Relaxed structures: MgCN2

In MgCN2, one Mg atom in 18 was replaced by In, Sb or Au. All runs used one cell of 72 atoms, in which the atoms and the lattice relaxed.

In substituting for Mg in MgCN2 (P63/mmc), 1 in 18, relaxed in r2SCAN:
{"group": "P-3m1", "cell": {"a": 9.851, "c": 9.448}, "sites": [["C", "6i", 0.1112, 0.5556, 0.7503], ["C", "6i", 0.1165, 0.233, 0.7467], ["C", "6i", 0.2227, 0.4453, 0.2506], ["In", "1a", 0, 0, 0], ["Mg", "1b", 0, 0, 0.5], ["Mg", "2d", "1/3", "2/3", 0.0004], ["Mg", "2d", "1/3", "2/3", 0.5003], ["Mg", "6g", 0, 0.3374, 0], ["Mg", "6h", 0, 0.3341, 0.5], ["N", "6i", 0.111, 0.5555, 0.6208], ["N", "6i", 0.1115, 0.5558, 0.8799], ["N", "6i", 0.1118, 0.2236, 0.6175], ["N", "6i", 0.1194, 0.2388, 0.8766], ["N", "6i", 0.2225, 0.445, 0.121], ["N", "6i", 0.2227, 0.4453, 0.3801]]}

In substituting for Mg in MgCN2 (P63/mmc), 1 in 18, relaxed in PBEsol:
{"group": "P-3m1", "cell": {"a": 9.838, "c": 9.461}, "sites": [["C", "6i", 0.1113, 0.5556, 0.2497], ["C", "6i", 0.1164, 0.2328, 0.2532], ["C", "6i", 0.2227, 0.4453, 0.7495], ["In", "1a", 0, 0, 0], ["Mg", "1b", 0, 0, 0.5], ["Mg", "2d", "1/3", "2/3", 0.4998], ["Mg", "2d", "1/3", "2/3", 0.9996], ["Mg", "6g", 0, 0.3372, 0], ["Mg", "6h", 0, 0.3342, 0.5], ["N", "6i", 0.1111, 0.5555, 0.3798], ["N", "6i", 0.1116, 0.5558, 0.1197], ["N", "6i", 0.1119, 0.2238, 0.3829], ["N", "6i", 0.119, 0.238, 0.1227], ["N", "6i", 0.2225, 0.445, 0.8795], ["N", "6i", 0.2227, 0.4453, 0.6194]]}

Sb substituting for Mg in MgCN2 (P63/mmc), 1 in 18, spin-polarized, relaxed in r2SCAN:
{"group": "P-3m1", "cell": {"a": 9.938, "c": 9.407}, "sites": [["C", "6i", 0.1112, 0.5556, 0.7515], ["C", "6i", 0.1201, 0.2402, 0.7486], ["C", "6i", 0.223, 0.4461, 0.2534], ["Mg", "1b", 0, 0, 0.5], ["Mg", "2d", "1/3", "2/3", 0.0022], ["Mg", "2d", "1/3", "2/3", 0.5022], ["Mg", "6g", 0, 0.3408, 0], ["Mg", "6h", 0, 0.3342, 0.5], ["N", "6i", 0.1102, 0.5551, 0.6214], ["N", "6i", 0.111, 0.2219, 0.6199], ["N", "6i", 0.1125, 0.5562, 0.8815], ["N", "6i", 0.1278, 0.2555, 0.8783], ["N", "6i", 0.2225, 0.4451, 0.3837], ["N", "6i", 0.2233, 0.4465, 0.1235], ["Sb", "1a", 0, 0, 0]]}

Sb substituting for Mg in MgCN2 (P63/mmc), 1 in 18, spin-polarized, relaxed in PBEsol:
{"group": "P-3m1", "cell": {"a": 9.921, "c": 9.421}, "sites": [["C", "6i", 0.1113, 0.5556, 0.2487], ["C", "6i", 0.1201, 0.2402, 0.2515], ["C", "6i", 0.223, 0.4461, 0.7469], ["Mg", "1b", 0, 0, 0.5], ["Mg", "2d", "1/3", "2/3", 0.4981], ["Mg", "2d", "1/3", "2/3", 0.998], ["Mg", "6g", 0, 0.3405, 0], ["Mg", "6h", 0, 0.3342, 0.5], ["N", "6i", 0.1103, 0.5552, 0.3793], ["N", "6i", 0.1111, 0.2221, 0.3807], ["N", "6i", 0.1125, 0.5563, 0.1183], ["N", "6i", 0.1267, 0.2533, 0.1211], ["N", "6i", 0.2225, 0.445, 0.6161], ["N", "6i", 0.2233, 0.4465, 0.8773], ["Sb", "1a", 0, 0, 0]]}

Au substituting for Mg in MgCN2 (P63/mmc), 1 in 18, spin-polarized, relaxed in r2SCAN:
{"group": "P-1", "cell": {"a": 9.44, "b": 9.782, "c": 9.864, "alpha": 119.73, "beta": 90.14, "gamma": 90.07}, "sites": [["Au", "1d", 0.5, 0, 0], ["C", "2i", 0.2352, 0.8781, 0.7562], ["C", "2i", 0.2467, 0.5567, 0.779], ["C", "2i", 0.2467, 0.2222, 0.779], ["C", "2i", 0.2509, 0.5552, 0.1103], ["C", "2i", 0.2512, 0.5519, 0.4403], ["C", "2i", 0.2512, 0.8884, 0.4403], ["C", "2i", 0.252, 0.2241, 0.4483], ["C", "2i", 0.2539, 0.889, 0.1118], ["C", "2i", 0.254, 0.2228, 0.1118], ["Mg", "1a", 0, 0, 0], ["Mg", "2i", 0, 0.3343, 0], ["Mg", "2i", 0.0013, 0.6668, 0.3336], ["Mg", "2i", 0.0026, 0.0013, 0.3351], ["Mg", "2i", 0.0026, 0.3338, 0.3351], ["Mg", "2i", 0.494, 0.6655, 0.6618], ["Mg", "2i", 0.494, 0.9963, 0.6618], ["Mg", "2i", 0.4989, 0.3347, 0.6693], ["Mg", "2i", 0.5, 0.6656, 0], ["N", "2i", 0.1066, 0.891, 0.7818], ["N", "2i", 0.1169, 0.5571, 0.7788], ["N", "2i", 0.1169, 0.2221, 0.7788], ["N", "2i", 0.1213, 0.5557, 0.1109], ["N", "2i", 0.1215, 0.8896, 0.446], ["N", "2i", 0.1215, 0.5568, 0.446], ["N", "2i", 0.1223, 0.2245, 0.4485], ["N", "2i", 0.125, 0.8868, 0.1098], ["N", "2i", 0.1251, 0.2234, 0.1098], ["N", "2i", 0.3606, 0.8642, 0.7288], ["N", "2i", 0.3763, 0.5565, 0.7792], ["N", "2i", 0.3763, 0.2224, 0.7792], ["N", "2i", 0.3805, 0.547, 0.4345], ["N", "2i", 0.3805, 0.8872, 0.4345], ["N", "2i", 0.3805, 0.5547, 0.1098], ["N", "2i", 0.3815, 0.2236, 0.4475], ["N", "2i", 0.3844, 0.8893, 0.1164], ["N", "2i", 0.3845, 0.2267, 0.1164]]}

Au substituting for Mg in MgCN2 (P63/mmc), 1 in 18, spin-polarized, relaxed in PBEsol:
{"group": "P-1", "cell": {"a": 9.453, "b": 9.766, "c": 9.846, "alpha": 119.73, "beta": 90.19, "gamma": 90.09}, "sites": [["Au", "1d", 0.5, 0, 0], ["C", "2i", 0.2343, 0.8778, 0.7557], ["C", "2i", 0.2467, 0.5568, 0.7791], ["C", "2i", 0.2467, 0.2222, 0.7791], ["C", "2i", 0.2508, 0.5552, 0.1103], ["C", "2i", 0.2512, 0.5518, 0.4402], ["C", "2i", 0.2512, 0.8884, 0.4402], ["C", "2i", 0.2524, 0.2242, 0.4484], ["C", "2i", 0.2545, 0.2221, 0.1115], ["C", "2i", 0.2545, 0.8894, 0.1114], ["Mg", "1a", 0, 0, 0], ["Mg", "2i", 0, 0.3342, 0], ["Mg", "2i", 0.0012, 0.6669, 0.3337], ["Mg", "2i", 0.003, 0.0013, 0.3352], ["Mg", "2i", 0.003, 0.3339, 0.3352], ["Mg", "2i", 0.4937, 0.9962, 0.6621], ["Mg", "2i", 0.4937, 0.6658, 0.6621], ["Mg", "2i", 0.499, 0.3347, 0.6694], ["Mg", "2i", 0.5, 0.3341, 0], ["N", "2i", 0.1053, 0.8913, 0.7822], ["N", "2i", 0.1165, 0.5573, 0.7788], ["N", "2i", 0.1165, 0.222, 0.7788], ["N", "2i", 0.1207, 0.5558, 0.1111], ["N", "2i", 0.121, 0.8897, 0.4464], ["N", "2i", 0.121, 0.5572, 0.4464], ["N", "2i", 0.1222, 0.2247, 0.4489], ["N", "2i", 0.1251, 0.224, 0.1099], ["N", "2i", 0.1251, 0.8864, 0.11], ["N", "2i", 0.3601, 0.8637, 0.728], ["N", "2i", 0.3767, 0.5565, 0.7794], ["N", "2i", 0.3768, 0.2224, 0.7794], ["N", "2i", 0.3809, 0.5546, 0.1096], ["N", "2i", 0.3809, 0.5464, 0.4339], ["N", "2i", 0.3809, 0.887, 0.4338], ["N", "2i", 0.3823, 0.2235, 0.4474], ["N", "2i", 0.3856, 0.2245, 0.1156], ["N", "2i", 0.3856, 0.8907, 0.1154]]}
